Crystal record: MgCuSi2O6 (R3)

MgCuSi2O6 was derived from MgZnSi2O6 (R3; itself made from MgGeO3 by substitution) by replacing Zn by Cu.

VASP relaxed the cell in PBEsol, with PBE PAW potentials (O, Mg, Si, Cu), a 520 eV cutoff, Gaussian smearing of 0.1 eV. A copy was also relaxed with the machine-learned potential SevenNet-l3i5.

Computing times, on virtual CPUs of a shared server
Method | k-points | One run
PBEsol (VASP) | 9×9×9 | 5.8 min on 2 CPUs
SevenNet-l3i5 | n/a | under 1 s on 1 CPU
One run is the wall time to compute the 10-atom cell from scratch, at fixed geometry with those k-points, plus any analysis of its bands, orbitals and charges, which differs between methods.

The density of states is a broadened average over interpolated bands, and can be 20% or more from the value at the Fermi level itself. PBEsol often misses the gap of magnetic compounds like this one. Bulk MgCuSi2O6 was computed with parallel spins. At its relaxed geometry under PBEsol, one antiparallel start ends about 40 meV per magnetic atom higher, and no other order was tried.

Property | PBEsol | SevenNet-l3i5
Formation energy (eV/atom) | −2.350 | −2.196
Spin moment per atom (μB) | 0.10 | n/a
Volume per atom (Å³) | 8.87 | 9.09
Bulk modulus (GPa) | n/a | 186
Density of states at E_F (states/eV per atom) | 0.35 | n/a

It has no band gap in PBEsol, and the states at the Fermi level are mainly Cu d and O p.

At 0 K, SevenNet-l3i5 finds no imaginary vibration in a supercell of 80 atoms.

The crystal is trigonal (R3). Its primitive cell in extended XYZ format, in Å:
10
Lattice="2.369 1.3678 4.5612 -2.369 1.3678 4.5612 0 -2.7355 4.5612" pbc="T T T"
O -0.932 1.523 7.849
O 1.785 0.045 7.849
O -0.853 -1.569 7.849
O 0.921 -1.503 5.857
O 0.841 1.549 5.857
O -1.762 -0.046 5.857
Mg 0 0 4.902
Si 0 0 11.502
Si 0 0 2.163
Cu 0 0 8.732